Relaxed structures: CaFe2Ni3

Superlattices of CaFe2Ni3 and CaRu2Ni3 were built with (0001) interfaces. Each has n planes of Fe and then n of Ru, and n was varied. Indices refer to the conventional cell of the ordered crystal (P6/mmm). Each stands free: its atoms and lattice relaxed, so the two kinds of layer share one in-plane lattice. The two pure crystals are given unstrained, in the same structure.

CaFe2Ni3 (P6/mmm), spin-polarized, relaxed in PBEsol (VASP):
{"group": "P6/mmm", "cell": {"a": 4.973, "c": 3.835}, "sites": [["Ca", "1a", 0, 0, 0], ["Fe", "2c", "1/3", "2/3", 0], ["Ni", "3g", 0, 0.5, 0.5]]}

CaFeRuNi3 (P6/mmm), 1 + 1 superlattice, spin-polarized, relaxed in PBEsol (VASP):
{"group": "P6/mmm", "cell": {"a": 4.929, "c": 7.967}, "sites": [["Ca", "1a", 0, 0, 0], ["Ca", "1b", 0, 0, 0.5], ["Fe", "2d", "1/3", "2/3", 0.5], ["Ni", "6i", 0, 0.5, 0.2588], ["Ru", "2c", "1/3", "2/3", 0]]}

CaFeRuNi3 (P6/mmm), 2 + 2 superlattice, spin-polarized, unstable to distortion according to a learned potential, relaxed in r2SCAN (VASP):
{"group": "P6/mmm", "cell": {"a": 5.07, "c": 15.784}, "sites": [["Ca", "2e", 0, 0, 0.1243], ["Ca", "2e", 0, 0, 0.3757], ["Fe", "4h", "1/3", "2/3", 0.3799], ["Ni", "3f", 0, 0.5, 0], ["Ni", "3g", 0, 0.5, 0.5], ["Ni", "6i", 0, 0.5, 0.2583], ["Ru", "4h", "1/3", "2/3", 0.1297]]}

CaFeRuNi3 (P6/mmm), 2 + 2 superlattice, spin-polarized, unstable to distortion according to a learned potential, relaxed in PBEsol (VASP):
{"group": "P6/mmm", "cell": {"a": 4.927, "c": 15.958}, "sites": [["Ca", "2e", 0, 0, 0.1218], ["Ca", "2e", 0, 0, 0.3744], ["Fe", "4h", "1/3", "2/3", 0.3796], ["Ni", "3f", 0, 0.5, 0], ["Ni", "3g", 0, 0.5, 0.5], ["Ni", "6i", 0, 0.5, 0.2585], ["Ru", "4h", "1/3", "2/3", 0.1297]]}

CaRu2Ni3 (P6/mmm), spin-polarized, unstable to distortion according to a learned potential, relaxed in PBEsol (VASP):
{"group": "P6/mmm", "cell": {"a": 4.887, "c": 4.136}, "sites": [["Ca", "1a", 0, 0, 0], ["Ni", "3g", 0, 0.5, 0.5], ["Ru", "2c", "1/3", "2/3", 0]]}
